Relaxed structures: Ta2Pt9Al

One point defect at a time was put into Ta2Pt9Al: Ta vacancy; Pt vacancy (site 2 of 4); C interstitial. The perfect cell has 24 atoms. Its lattice was held, and the atoms relaxed.

Ta2Pt9Al (P4/mmm), relaxed in r2SCAN:
{"group": "P4/mmm", "cell": {"a": 3.947, "c": 11.849}, "sites": [["Al", "1a", 0, 0, 0], ["Pt", "1c", 0.5, 0.5, 0], ["Pt", "2e", 0, 0.5, 0.5], ["Pt", "2h", 0.5, 0.5, 0.3342], ["Pt", "4i", 0, 0.5, 0.1676], ["Ta", "2g", 0, 0, 0.327]]}

Ta2Pt9Al (P4/mmm), relaxed in PBEsol:
{"group": "P4/mmm", "cell": {"a": 3.929, "c": 11.795}, "sites": [["Al", "1a", 0, 0, 0], ["Pt", "1c", 0.5, 0.5, 0], ["Pt", "2e", 0, 0.5, 0.5], ["Pt", "2h", 0.5, 0.5, 0.334], ["Pt", "4i", 0, 0.5, 0.1676], ["Ta", "2g", 0, 0, 0.3275]]}

A neutral Ta vacancy in Ta2Pt9Al (P4/mmm), 24-atom cell, relaxed in r2SCAN:
{"group": "I4mm", "cell": {"a": 5.581, "c": 23.698}, "sites": [["Al", "2a", 0, 0, 0.0029], ["Al", "2a", 0, 0, 0.5094], ["Pt", "4b", 0, 0.5, 0.1665], ["Pt", "4b", 0, 0.5, 0.3329], ["Pt", "4b", 0, 0.5, 0.4997], ["Pt", "8c", 0.2491, 0.2491, 0.0842], ["Pt", "8c", 0.2496, 0.2496, 0.4158], ["Pt", "8c", 0.25, 0.25, 0.2495], ["Ta", "2a", 0, 0, 0.3344], ["Ta", "2a", 0, 0, 0.6624], ["Ta", "2a", 0, 0, 0.8308]]}

A neutral Ta vacancy in Ta2Pt9Al (P4/mmm), 24-atom cell, relaxed in PBEsol:
{"group": "I4mm", "cell": {"a": 5.557, "c": 23.59}, "sites": [["Al", "2a", 0, 0, 0.0027], ["Al", "2a", 0, 0, 0.5085], ["Pt", "4b", 0, 0.5, 0.1665], ["Pt", "4b", 0, 0.5, 0.3329], ["Pt", "4b", 0, 0.5, 0.4998], ["Pt", "8c", 0.249, 0.249, 0.0844], ["Pt", "8c", 0.2496, 0.2496, 0.4159], ["Pt", "8c", 0.2498, 0.2498, 0.2494], ["Ta", "2a", 0, 0, 0.3342], ["Ta", "2a", 0, 0, 0.6628], ["Ta", "2a", 0, 0, 0.831]]}

A neutral Pt vacancy (site 2 of 4) in Ta2Pt9Al (P4/mmm), 24-atom cell, relaxed in r2SCAN:
{"group": "Fmmm", "cell": {"a": 7.893, "b": 7.893, "c": 23.698}, "sites": [["Al", "8d", 0.25, 0, 0.25], ["Pt", "4b", 0, 0, 0.5], ["Pt", "8c", 0, 0.25, 0.25], ["Pt", "8e", 0.25, 0.25, 0], ["Pt", "8i", 0, 0, 0.1657], ["Pt", "8i", 0, 0, 0.3358], ["Pt", "16j", 0.25, 0.25, 0.1652], ["Pt", "16m", 0, 0.2435, 0.0819], ["Ta", "16n", 0.244, 0, 0.0839]]}

A neutral Pt vacancy (site 2 of 4) in Ta2Pt9Al (P4/mmm), 24-atom cell, relaxed in PBEsol:
{"group": "Fmmm", "cell": {"a": 7.859, "b": 7.859, "c": 23.59}, "sites": [["Al", "8d", 0.25, 0, 0.25], ["Pt", "4b", 0, 0, 0.5], ["Pt", "8c", 0, 0.25, 0.25], ["Pt", "8e", 0.25, 0.25, 0], ["Pt", "8i", 0, 0, 0.1655], ["Pt", "8i", 0, 0, 0.3357], ["Pt", "16j", 0.25, 0.25, 0.1652], ["Pt", "16m", 0, 0.2448, 0.082], ["Ta", "16n", 0.2443, 0, 0.0836]]}

A neutral C interstitial in Ta2Pt9Al (P4/mmm), 24-atom cell, relaxed in r2SCAN:
{"group": "I4/mmm", "cell": {"a": 5.581, "c": 23.698}, "sites": [["Al", "4e", 0, 0, 0.249], ["C", "2a", 0, 0, 0], ["Pt", "4d", 0, 0.5, 0.25], ["Pt", "8g", 0, 0.5, 0.0864], ["Pt", "8h", 0.2359, 0.2359, 0.5], ["Pt", "16m", 0.2493, 0.2493, 0.3321], ["Ta", "4e", 0, 0, 0.0888], ["Ta", "4e", 0, 0, 0.4131]]}

A neutral C interstitial in Ta2Pt9Al (P4/mmm), 24-atom cell, relaxed in PBEsol:
{"group": "I4/mmm", "cell": {"a": 5.557, "c": 23.59}, "sites": [["Al", "4e", 0, 0, 0.2491], ["C", "2a", 0, 0, 0], ["Pt", "4d", 0, 0.5, 0.25], ["Pt", "8g", 0, 0.5, 0.0863], ["Pt", "8h", 0.2366, 0.2366, 0.5], ["Pt", "16m", 0.2493, 0.2493, 0.3321], ["Ta", "4e", 0, 0, 0.089], ["Ta", "4e", 0, 0, 0.4132]]}
